Relaxed structures: GaAlAs2

The amount of Sn in GaAlAs2 was varied, by putting it in place of one Al atom in cells of 32 and 16 atoms. In each cell the atoms and the lattice relaxed.

Sn substituting for Al in GaAlAs2 (F-43m), 12.5% Sn, relaxed in PBEsol (VASP):
32
Lattice="4.0518 -7.0289 -0.0018 -4.0428 -2.3322 6.5964 -8.0195 -4.639 -6.5552" pbc="T T T"
Al -3.955 -11.655 -6.539
As -3.988 -9.333 -5.739
As -6.019 -5.829 -5.744
Ga -5.991 -12.83 -3.253
Al -3.994 -9.37 -3.284
Ga 0.041 -9.345 -3.274
Ga -6.053 -5.807 -3.285
Ga -1.958 -5.82 -3.252
As -4.011 -7.006 -2.573
As 0.034 -7.02 -2.456
As -6.027 -3.485 -2.46
As -2 -3.492 -2.455
As -6.008 -10.498 -2.438
As -8.037 -6.988 -2.442
Al -6.018 -10.538 0.019
Ga -8.077 -6.975 0.016
Ga 0.076 -7.002 0.005
Al -6.074 -3.51 -0.009
Al -1.97 -3.462 0.008
Al 2.021 -3.521 -0.001
Sn -3.969 -6.987 0.052
As 0.009 -4.679 0.832
As -1.984 -1.15 0.838
As -1.844 -8.276 0.899
As -6.129 -8.228 0.882
As -8.059 -4.658 0.857
As -4.027 -4.492 0.899
Ga 0 -4.679 3.3
Ga -1.983 -8.19 3.365
Al -4.024 -4.647 3.361
As -2.012 -5.845 4.129
As -4.021 -2.325 4.162

Sn substituting for Al in GaAlAs2 (F-43m), 25% Sn, relaxed in PBEsol (VASP):
{"group": "R3m", "cell": {"a": 8.114, "c": 19.94}, "sites": [["Al", "9b", 0.0046, 0.5023, 0.5001], ["As", "3a", 0, 0, 0.134], ["As", "3a", 0, 0, 0.6249], ["As", "9b", 0.0009, 0.5005, 0.1257], ["As", "9b", 0.1758, 0.3516, 0.9566], ["Ga", "3a", 0, 0, 0.5008], ["Ga", "9b", 0.1689, 0.3378, 0.335], ["Sn", "3a", 0, 0, 0.0016]]}
